ZrTaSe2Te2 (Cm)

ZrTaSe2Te2 was built from HfTaSe2Te2 (Cm; itself made from HfSe2 by substitution) by replacing Hf by Zr.

Method
We optimised the atoms and lattice with plane-wave PBE+D3(BJ), keeping the symmetry.

Computing times, on virtual CPUs of a shared Intel Xeon (Granite Rapids) server
Method | k-points | One run
PBE+D3(BJ) | 9×9×5 | 3.8 min on 6 CPUs
One run is the wall time to compute the 12-atom cell from scratch, at fixed geometry with those k-points, plus any analysis of its bands, orbitals and charges, which differs between methods.

The density of states is a broadened average over interpolated bands, and can be 20% or more from the value at the Fermi level itself.

Structure
The crystal is monoclinic (Cm). Its primitive cell in extended XYZ format, in Å:
12
Lattice="13.1431 -1.796 0.0491 13.1431 1.796 0.0491 -1.5752 0 6.2411" pbc="T T T"
Se 0.585 0 4.607
Se 4.036 0 3.287
Se 20.777 0 3.034
Se 6.503 0 6.106
Te 18.004 0 0.141
Te 14.779 0 1.606
Te 9.979 0 4.795
Te 23.939 0 1.697
Zr -1.51 0 6.24
Zr 12.406 0 3.227
Ta 18.658 0 4.5
Ta 6.178 0 1.868

Properties
Property | PBE+D3(BJ)
Formation energy (eV/atom) | −0.791
Volume per atom (Å³) | 24.58
Density of states within 0.4 eV of E_F (states/eV per atom) | 0.51

It has no band gap in PBE+D3(BJ).